Relaxed structures: NiZn

One point defect at a time was put into NiZn: Zn-on-Ni antisite; Zn vacancy. The perfect cell has 32 atoms. Its lattice was held, and the atoms relaxed.

A neutral Zn-on-Ni antisite in NiZn (P4/mmm), 32-atom cell, relaxed in PBEsol (VASP):
{"group": "I4/mmm", "cell": {"a": 7.555, "c": 12.894}, "sites": [["Ni", "2b", 0, 0, 0.5], ["Ni", "4c", 0, 0.5, 0], ["Ni", "4d", 0, 0.5, 0.25], ["Ni", "4e", 0, 0, 0.2504], ["Ni", "8f", 0.25, 0.25, 0.25], ["Ni", "8h", 0.2466, 0.2466, 0], ["Zn", "2a", 0, 0, 0], ["Zn", "16n", 0, 0.2494, 0.3759], ["Zn", "16n", 0, 0.2549, 0.1285]]}

A neutral Zn vacancy in NiZn (P4/mmm), 32-atom cell, relaxed in PBEsol (VASP):
{"group": "I4/mmm", "cell": {"a": 7.555, "c": 12.894}, "sites": [["Ni", "16n", 0, 0.2459, 0.3758], ["Ni", "16n", 0, 0.2501, 0.1237], ["Zn", "2a", 0, 0, 0], ["Zn", "4c", 0, 0.5, 0], ["Zn", "4d", 0, 0.5, 0.25], ["Zn", "4e", 0, 0, 0.2495], ["Zn", "8f", 0.25, 0.25, 0.25], ["Zn", "8h", 0.2446, 0.2446, 0.5]]}
